Relaxed structures: Ti4NbN5

One point defect at a time was put into Ti4NbN5: N vacancy (next to 1 Nb and 5 Ti); Ti vacancy (site 1 of 2); B interstitial. The perfect cell has 30 atoms. Its lattice was held, and the atoms relaxed.

Ti4NbN5 (C2/m), relaxed in r2SCAN (VASP):
{"group": "C2/m", "cell": {"a": 10.045, "b": 3.017, "c": 7.423, "beta": 119.63}, "sites": [["N", "2a", 0, 0, 0], ["N", "4i", 0.1042, 0.5, 0.3942], ["N", "4i", 0.2035, 0, 0.8061], ["Nb", "2c", 0, 0, 0.5], ["Ti", "4i", 0.1002, 0.5, 0.9006], ["Ti", "4i", 0.202, 0, 0.2995]]}

A neutral N vacancy (next to 1 Nb and 5 Ti) in Ti4NbN5 (C2/m), 30-atom cell, relaxed in r2SCAN (VASP):
29
Lattice="-5.0225 -4.5257 0.0069 -5.0225 4.5257 0.0069 3.6616 0 -6.4572" pbc="T T T"
N -1.345 -1.522 -6.441
N -6.368 0.013 -6.434
N -1.371 1.509 -6.45
Ti -2.738 -3.017 -5.76
Ti -2.68 -0.054 -5.835
Ti -2.68 3.071 -5.835
N -4.113 -1.501 -5.192
N 0.91 -0.007 -5.199
Ti -0.473 -1.45 -4.49
Ti -5.496 -0.058 -4.483
Ti -0.425 1.509 -4.539
N -1.709 -3.017 -3.924
N -1.768 0.01 -3.897
N -1.768 3.008 -3.897
Nb -3.164 -4.494 -3.211
Nb -3.164 -1.54 -3.211
Nb -3.202 1.509 -3.242
N -4.614 -0.013 -2.551
N -4.614 3.03 -2.551
N -4.644 -3.017 -2.543
Ti -5.96 -1.484 -1.912
Ti -0.938 -0.024 -1.919
Ti -5.972 1.509 -1.931
N -2.264 1.509 -1.261
N -2.284 -1.52 -1.216
N -7.306 0.011 -1.209
Ti -3.702 -3.017 -0.705
Ti -3.658 0.019 -0.65
Ti -3.658 2.998 -0.65

A neutral N vacancy (next to 1 Nb and 5 Ti) in Ti4NbN5 (C2/m), 30-atom cell, relaxed in PBEsol (Quantum ESPRESSO):
29
Lattice="-4.9801 -4.4922 0.0055 -4.9801 4.4922 0.0055 3.629 0 -6.4033" pbc="T T T"
N -1.336 -1.511 -6.391
N -6.316 0.014 -6.385
N -1.363 1.497 -6.395
Ti -2.653 -0.063 -5.795
Ti -2.653 3.057 -5.795
Ti -2.714 -2.995 -5.729
N 0.903 -0.012 -5.154
N -4.077 -1.486 -5.149
Ti -0.484 -1.434 -4.452
Ti -0.425 1.497 -4.511
Ti -5.465 -0.064 -4.446
N -1.71 -2.995 -3.884
N -1.759 0.014 -3.868
N -1.759 2.98 -3.868
Nb -3.144 -1.516 -3.187
Nb -8.124 0.018 -3.182
Nb -3.16 1.497 -3.182
N -4.599 -2.995 -2.526
N -4.574 -0.007 -2.538
N -4.574 3.001 -2.538
Ti -5.905 -1.472 -1.899
Ti -0.925 -0.025 -1.904
Ti -5.908 1.497 -1.907
N -2.264 -1.511 -1.211
N -7.244 0.013 -1.205
N -2.242 1.497 -1.246
Ti -3.673 -2.995 -0.701
Ti -3.628 0.012 -0.639
Ti -3.628 2.983 -0.639

A neutral Ti vacancy (site 1 of 2) in Ti4NbN5 (C2/m), 30-atom cell, relaxed in r2SCAN (VASP):
29
Lattice="-5.0225 -4.5257 0.0069 -5.0225 4.5257 0.0069 3.6616 0 -6.4572" pbc="T T T"
N -1.412 -1.563 -6.417
N -1.412 1.563 -6.417
Ti -2.689 0 -5.871
Ti -2.833 -3.072 -5.839
Ti -2.833 3.072 -5.839
N -4.115 -1.5 -5.169
N -4.115 1.5 -5.169
N 0.914 0 -5.121
Ti -0.43 -1.469 -4.61
Ti -5.516 0 -4.579
Ti -0.43 1.469 -4.61
N -1.779 -3.016 -3.893
N -1.774 0 -3.908
N -1.779 3.016 -3.893
Nb -3.188 -1.493 -3.158
Nb -3.188 1.493 -3.158
Nb -8.195 0 -3.113
N -4.628 -3.03 -2.554
N -4.596 0 -2.616
N -4.628 3.03 -2.554
Ti -5.81 -1.468 -1.902
Ti -0.992 0 -1.878
Ti -5.81 1.468 -1.902
N -2.229 -1.565 -1.283
N -2.229 1.565 -1.283
N -7.265 0 -1.219
Ti -3.654 -2.926 -0.636
Ti -3.654 2.926 -0.636
N -0.001 0 -0.024

A neutral Ti vacancy (site 1 of 2) in Ti4NbN5 (C2/m), 30-atom cell, relaxed in PBEsol (Quantum ESPRESSO):
29
Lattice="-4.9801 -4.4922 0.0055 -4.9801 4.4922 0.0055 3.629 0 -6.4033" pbc="T T T"
N -1.393 -1.545 -6.372
N -1.393 1.545 -6.372
Ti -2.799 -3.046 -5.784
Ti -2.66 0 -5.818
Ti -2.799 3.046 -5.784
N -4.079 -1.489 -5.134
N 0.898 0 -5.096
N -4.079 1.489 -5.134
Ti -0.427 -1.462 -4.56
Ti -0.427 1.462 -4.56
Ti -5.463 0 -4.535
N -1.759 -2.992 -3.864
N -1.759 0 -3.871
N -1.759 2.992 -3.864
Nb -3.167 -1.487 -3.146
Nb -8.123 0 -3.111
Nb -3.167 1.487 -3.146
N -4.554 0 -2.581
N -4.588 -3.007 -2.53
N -4.588 3.007 -2.53
Ti -5.783 -1.455 -1.891
Ti -0.974 0 -1.864
Ti -5.783 1.455 -1.891
N -2.219 -1.545 -1.269
N -2.219 1.545 -1.269
N -7.211 0 -1.209
Ti -3.626 -2.913 -0.625
Ti -3.626 2.913 -0.625
N -0.003 0 -0.023

A neutral B interstitial in Ti4NbN5 (C2/m), 30-atom cell, relaxed in r2SCAN (VASP):
31
Lattice="-5.0225 -4.5257 0.0069 -5.0225 4.5257 0.0069 3.6616 0 -6.4572" pbc="T T T"
N 3.556 -0.012 -6.453
N -1.467 -1.496 -6.446
Ti -2.838 -3.017 -5.722
Ti -2.652 -0.145 -5.678
Ti -2.652 3.162 -5.678
N -4.093 1.509 -5.427
N -4.171 -1.482 -5.217
N 0.851 -0.027 -5.224
Ti -0.416 -1.526 -4.496
Ti -5.439 0.018 -4.489
Ti -0.396 1.509 -4.533
N -1.763 -3.017 -3.902
N -1.766 0.006 -3.883
N -1.766 3.012 -3.883
Nb -3.216 -1.517 -3.25
Nb 1.807 0.008 -3.257
Nb -3.279 1.509 -3.251
N -4.752 -3.017 -2.607
N -4.646 -0.075 -2.541
N -4.646 3.092 -2.541
Ti -5.781 1.509 -2.077
Ti -6.107 -1.473 -1.96
Ti -1.085 -0.036 -1.967
N -2.327 1.509 -1.264
N -2.329 -1.725 -1.163
N -7.352 0.216 -1.156
Ti -4.198 -3.017 -0.728
Ti -3.675 0.035 -0.672
Ti -3.675 2.982 -0.672
B -7.265 1.509 -0.392
N -5.013 1.509 0.007

A neutral B interstitial in Ti4NbN5 (C2/m), 30-atom cell, relaxed in PBEsol (Quantum ESPRESSO):
31
Lattice="-4.9801 -4.4922 0.0055 -4.9801 4.4922 0.0055 3.629 0 -6.4033" pbc="T T T"
N -1.45 -1.488 -6.397
N 3.53 -0.01 -6.402
Ti -2.812 -2.995 -5.707
Ti -2.636 -0.153 -5.631
Ti -2.636 3.147 -5.631
N -4.058 1.497 -5.366
N -4.137 -1.482 -5.165
N 0.843 -0.016 -5.17
Ti -0.438 -1.508 -4.471
Ti -5.418 0.01 -4.466
Ti -0.419 1.497 -4.507
N -1.762 -2.995 -3.881
N -1.758 0 -3.84
N -1.758 2.995 -3.84
Nb -3.193 -1.511 -3.216
Nb 1.788 0.014 -3.222
Nb -3.23 1.497 -3.215
N -4.716 -2.995 -2.593
N -4.598 -0.064 -2.539
N -4.598 3.058 -2.539
Ti -5.738 1.497 -2.071
Ti -6.033 -1.461 -1.934
Ti -1.053 -0.036 -1.939
N -2.311 1.497 -1.256
N -2.311 -1.708 -1.154
N -7.291 0.21 -1.148
Ti -4.137 -2.995 -0.725
Ti -3.654 0.029 -0.659
Ti -3.654 2.965 -0.659
B -7.161 1.497 -0.376
N -4.998 1.497 0
